ErRe2Fe10 (Immm)

The starting structure is Materials Project mp-1225184.

VASP relaxed the atoms and the lattice in PBE, with PBE PAW potentials (Fe_pv, Er_3, Re), a 520 eV cutoff, Gaussian smearing of 0.1 eV and 6×6×6 k-points along the computed cell's own vectors. The spins are collinear and spin–orbit coupling is left out, so no moment has an orbital part. An atom's moment is the part within a sphere round it, so the atoms' moments needn't add up to the cell's. In a test, such moments on V to Ni lay typically 0.2 to 0.4 μB from measured ordered moments. In a test, a search of spin orders like the one below ended with antiparallel spins for three in four known antiferromagnets, and with parallel ones for seven in eight ferromagnets.

Computing times, on virtual CPUs of a shared Intel Xeon server
Method | k-points | Work | Runs | Total CPU time
PBE (VASP) | 6×6×6 | 1 cell of 13 atoms, relaxed | 7 | 29 h
A total includes any relaxation, mostly from another method's geometry, and further runs for band edges, spin states, other properties or references, whose cells and meshes can differ.

The 4f electrons of Er are frozen in the core, as in Er³⁺, so no computed moment includes theirs. By Hund's rules the free ion has 9 μB, from spin and orbit together, and a crystal's field can lower that. The PBE formation energy is against the pure elements, each relaxed by the same method, and has no fitted corrections. In a test on known compounds, such values lay typically 0.05 eV per atom from measured enthalpies, and over 0.18 in one case of ten. It doesn't show whether the crystal is stable against other compounds.

Property | Method and value
Net spin moment of the 13-atom cell, without the 4f electrons of Er | PBE gives 18.86 μB
Formation energy | PBE gives −0.047 eV/atom
Volume | PBE gives 13.03 Å³ per atom

In PBE the state given has parallel spins, and no gap or one of under 0.1 eV. Its spins started with sizes of 3 μB on Fe. The crystal was first relaxed from a start with parallel spins, and one other pattern of signs was then tried at that geometry. The first state is the one given. The other had antiparallel spins that don't cancel, with a net moment of 14.61 μB for this cell, and lay 26 meV per atom of Fe above it. An order that wasn't tried may lie lower. The relaxation kept the symmetry of the atoms and their starting spins. Any distortions of under 0.02 Å were then averaged out.

The crystal is orthorhombic, Immm (No. 71), with a = 4.686 Å, b = 8.424 Å, c = 8.582 Å. These and the sites are of the conventional cell, and the computed one has 13 atoms.

Element | Site | Position | Spin moment in PBE, without the 4f electrons of Er (μB)
Fe | 4h | 1/2, 0.2171, 0 | 2.20
Fe | 4j | 1/2, 0, 0.2301 | 1.84
Fe | 8k | 1/4, 1/4, 1/4 | 1.73
Fe | 4g | 0, 0.3578, 0 | 2.49
Er | 2a | 0, 0, 0 | −0.31
Re | 4i | 0, 0, 0.3583 | −0.31